Computed properties of SrCa2S3 (P-3m1)

The starting structure is a calculated one from the Open Quantum Materials Database.

We optimised the atoms and lattice with plane-wave r2SCAN in VASP, keeping the symmetry. We then ran the hybrid HSE06 (VASP) on the result.

Computing times, on virtual CPUs of a shared Intel Xeon server
Method | k-points | One run
r2SCAN (VASP) | 7×7×3 | 2.2 min on 1 CPU
mBJ (VASP) | 7×7×3 | 90 s on 1 CPU
DD-RSH-CAM (VASP) | 4×4×2 | 3.3 min on 2 CPUs
HSE06 (VASP) | 4×4×2 | 3 min on 2 CPUs
One run is the wall time to compute the 6-atom cell from scratch, at fixed geometry with those k-points, plus any analysis of its bands, orbitals and charges, which differs between methods. One run of DD-RSH-CAM (VASP) leaves out the run for its permittivity. Semilocal runs correct the energies, forces and stresses of HSE06 (VASP) for a coarse k-mesh, and a single run's time leaves them out.

The formation energy's elemental references include the S8 molecule. A mobility here is the drift mobility that phonons alone allow, with no impurities, defects or alloy disorder; a Hall mobility can be 0.6 to 2 times that. It is from the Boltzmann equation at the r2SCAN geometry, with bands fitted to a separate HSE06 run and spin–orbit coupling added. The phonons and couplings are PBEsol's, as the program for them takes no meta-GGA. The phonons are adjusted to match the speeds of sound and zone-centre vibrations of r2SCAN (VASP), and PBEsol's permittivity is lowered by a rule tuned to measured ones. In tests with r2SCAN the mobility was 0.7 to 1.2 times the highest measured one for the purest crystals (Si, Ge, GaAs and InP). Across 33 crystals this ratio was typically 1.3, as it was with PBEsol, and between 0.8 and 5 in four cases out of five. A change of under about 10% can be numerical. The HSE06 k-mesh is coarse, which can put its gap about 0.05 eV off.

The crystal is trigonal (P-3m1). Its primitive cell in extended XYZ format, in Å:
6
Lattice="4.1137 0 0 -2.0568 3.5626 0 0 0 10.0857" pbc="T T T"
S 0 0 5.043
S 0 2.375 8.286
S 2.057 1.188 1.8
Ca 0 2.375 3.419
Ca 2.057 1.188 6.667
Sr 0 0 0

Property | Method and value
Band gap (eV) | r2SCAN gives 2.81, HSE06 gives 3.41
Formation energy (eV/atom) | r2SCAN gives −2.451
Volume per atom (Å³) | r2SCAN gives 24.63
Electron mobility at 300 K (mean over directions), in cm²/(V s) | r2SCAN gives 65.2

In r2SCAN the gap is indirect; the valence edge is mainly S p; the conduction edge is mainly Ca d and Sr d. GAM in the program VASP disagrees on the formation energy, giving −1.820 eV/atom. GLLB-SC in the program GPAW has no result, as it didn't converge within the allowed steps.

At 0 K, r2SCAN finds no imaginary vibration at the zone centre.